Crystal record: TaNb3WP5 (P3m1)

This crystal was derived from TaNb3WN5 (P3m1; itself made from NbN by substitution) by replacing N by P.

The geometry is from PBEsol (VASP, 520 eV cutoff) under symmetry constraints. Values from the machine-learned potential MACE-MPA-0 follow a separate relaxation.

Computing times, on virtual CPUs of a shared server
Method | k-points | One run
PBEsol (VASP) | 10×10×2 | 2.6 min on 1 CPU
MACE-MPA-0 | n/a | under 1 s on 1 CPU
One run is the wall time to compute the 10-atom cell from scratch, at fixed geometry with those k-points, plus any analysis of its bands, orbitals and charges, which differs between methods.

The density of states is a broadened average over interpolated bands, and can be 20% or more from the value at the Fermi level itself. The formation energy's elemental references include orthorhombic P.

data_TaNb3WP5
_symmetry_space_group_name_H-M 'P3m1'
_symmetry_Int_Tables_number 156
_cell_length_a 3.271
_cell_length_b 3.271
_cell_length_c 16.469
_cell_angle_alpha 90
_cell_angle_beta 90
_cell_angle_gamma 120
loop_
_atom_site_label
_atom_site_fract_x
_atom_site_fract_y
_atom_site_fract_z
P1 0 0 0
P2 0 0 0.7977
P3 0 0 0.5958
P4 0 0 0.4041
P5 0 0 0.2025
Nb1 0.3333 0.6667 0.8988
Nb2 0.3333 0.6667 0.3034
Nb3 0.3333 0.6667 0.1011
Ta1 0.3333 0.6667 0.6968
W1 0.3333 0.6667 0.5

Property | Method and value
Formation energy (eV/atom) | PBEsol gives −0.964, MACE-MPA-0 gives −0.860
Volume per atom (Å³) | PBEsol gives 15.26, MACE-MPA-0 gives 15.21
Bulk modulus (GPa) | MACE-MPA-0 gives 216
Density of states at E_F (states/eV per atom) | PBEsol gives 0.26

It has no band gap in PBEsol, and the states at the Fermi level are mainly Nb d and W d.

At 0 K, MACE-MPA-0 finds no imaginary vibration in a supercell of 40 atoms.